Relaxed structures: In2Al2P3Sb

In In2Al2P3Sb, one Sb atom in 4 was replaced by As, Sn or Te. All runs used one cell of 32 atoms, in which the atoms and the lattice relaxed.

As substituting for Sb in In2Al2P3Sb (R3m), 1 in 4, relaxed in r2SCAN (VASP):
{"group": "R3m", "cell": {"a": 8.201, "c": 40.658}, "sites": [["Al", "3a", 0, 0, 0.0023], ["Al", "3a", 0, 0, 0.499], ["Al", "9b", 0.0009, 0.5005, 0.498], ["Al", "9b", 0.0011, 0.5006, 0.0057], ["As", "3a", 0, 0, 0.941], ["In", "3a", 0, 0, 0.2428], ["In", "3a", 0, 0, 0.7515], ["In", "9b", 0.0008, 0.5004, 0.7514], ["In", "9b", 0.1731, 0.3462, 0.5782], ["P", "3a", 0, 0, 0.1806], ["P", "3a", 0, 0, 0.4405], ["P", "3a", 0, 0, 0.6886], ["P", "9b", 0.0003, 0.5002, 0.4402], ["P", "9b", 0.0022, 0.5011, 0.6881], ["P", "9b", 0.1678, 0.3356, 0.5153], ["Sb", "9b", 0.0002, 0.5001, 0.941]]}

As substituting for Sb in In2Al2P3Sb (R3m), 1 in 4, relaxed in PBEsol (GPAW):
{"group": "R3m", "cell": {"a": 8.173, "c": 40.473}, "sites": [["Al", "3a", 0, 0, 0.5024], ["Al", "3a", 0, 0, 0.999], ["Al", "9b", 0.0011, 0.5005, 0.9982], ["Al", "9b", 0.0012, 0.5006, 0.5058], ["As", "3a", 0, 0, 0.4408], ["In", "3a", 0, 0, 0.2514], ["In", "3a", 0, 0, 0.7426], ["In", "9b", 0.0009, 0.5004, 0.2514], ["In", "9b", 0.1728, 0.3456, 0.0781], ["P", "3a", 0, 0, 0.1885], ["P", "3a", 0, 0, 0.6805], ["P", "3a", 0, 0, 0.9403], ["P", "9b", 0.0004, 0.5002, 0.94], ["P", "9b", 0.0024, 0.5012, 0.1882], ["P", "9b", 0.1676, 0.3353, 0.0154], ["Sb", "9b", 0.0006, 0.5003, 0.4411]]}

Sn substituting for Sb in In2Al2P3Sb (R3m), 1 in 4, relaxed in r2SCAN (VASP):
{"group": "R3m", "cell": {"a": 8.177, "c": 41.31}, "sites": [["Al", "3a", 0, 0, 0.0068], ["Al", "3a", 0, 0, 0.4974], ["Al", "9b", 0.0001, 0.5001, 0.006], ["Al", "9b", 0.1671, 0.3342, 0.8308], ["In", "3a", 0, 0, 0.2438], ["In", "3a", 0, 0, 0.7518], ["In", "9b", 0.1672, 0.3344, 0.085], ["In", "9b", 0.1723, 0.3445, 0.5751], ["P", "3a", 0, 0, 0.1817], ["P", "3a", 0, 0, 0.4405], ["P", "3a", 0, 0, 0.6894], ["P", "9b", 0.0007, 0.5004, 0.1803], ["P", "9b", 0.167, 0.3341, 0.7737], ["P", "9b", 0.1672, 0.3344, 0.0229], ["Sb", "9b", 0.1698, 0.3396, 0.2745], ["Sn", "3a", 0, 0, 0.9434]]}

Sn substituting for Sb in In2Al2P3Sb (R3m), 1 in 4, relaxed in PBEsol (GPAW):
{"group": "R3m", "cell": {"a": 8.142, "c": 41.147}, "sites": [["Al", "3a", 0, 0, 0.5024], ["Al", "3a", 0, 0, 0.9928], ["Al", "9b", 0.0002, 0.5001, 0.9941], ["Al", "9b", 0.0014, 0.5007, 0.5024], ["In", "3a", 0, 0, 0.2482], ["In", "3a", 0, 0, 0.7559], ["In", "9b", 0.0013, 0.5006, 0.2484], ["In", "9b", 0.0126, 0.5063, 0.7585], ["P", "3a", 0, 0, 0.3105], ["P", "3a", 0, 0, 0.5596], ["P", "3a", 0, 0, 0.818], ["P", "9b", 0.0009, 0.5005, 0.5598], ["P", "9b", 0.0014, 0.5007, 0.3104], ["P", "9b", 0.1669, 0.3338, 0.153], ["Sb", "9b", 0.0078, 0.5039, 0.0589], ["Sn", "3a", 0, 0, 0.0563]]}

Te substituting for Sb in In2Al2P3Sb (R3m), 1 in 4, relaxed in r2SCAN (VASP):
{"group": "R3m", "cell": {"a": 8.201, "c": 41.171}, "sites": [["Al", "3a", 0, 0, 0.0025], ["Al", "3a", 0, 0, 0.492], ["Al", "9b", 0.0006, 0.5003, 0.4934], ["Al", "9b", 0.1669, 0.3339, 0.3361], ["In", "3a", 0, 0, 0.2589], ["In", "3a", 0, 0, 0.7485], ["In", "9b", 0.1669, 0.3339, 0.0816], ["In", "9b", 0.1741, 0.3482, 0.5909], ["P", "3a", 0, 0, 0.0597], ["P", "3a", 0, 0, 0.3202], ["P", "3a", 0, 0, 0.8111], ["P", "9b", 0.0002, 0.5001, 0.811], ["P", "9b", 0.0012, 0.5006, 0.3193], ["P", "9b", 0.167, 0.3339, 0.3931], ["Sb", "9b", 0.1704, 0.3408, 0.8912], ["Te", "3a", 0, 0, 0.5579]]}

Te substituting for Sb in In2Al2P3Sb (R3m), 1 in 4, relaxed in PBEsol (GPAW):
{"group": "R3m", "cell": {"a": 8.178, "c": 40.91}, "sites": [["Al", "3a", 0, 0, 0.508], ["Al", "3a", 0, 0, 0.9978], ["Al", "9b", 0.001, 0.5005, 0.9975], ["Al", "9b", 0.1669, 0.3337, 0.8401], ["In", "3a", 0, 0, 0.2514], ["In", "3a", 0, 0, 0.7408], ["In", "9b", 0.0005, 0.5003, 0.2518], ["In", "9b", 0.0156, 0.5078, 0.7427], ["P", "3a", 0, 0, 0.1888], ["P", "3a", 0, 0, 0.6795], ["P", "3a", 0, 0, 0.9402], ["P", "9b", 0.0008, 0.5004, 0.94], ["P", "9b", 0.1668, 0.3336, 0.5223], ["P", "9b", 0.1672, 0.3345, 0.0142], ["Sb", "9b", 0.0088, 0.5044, 0.4421], ["Te", "3a", 0, 0, 0.4418]]}
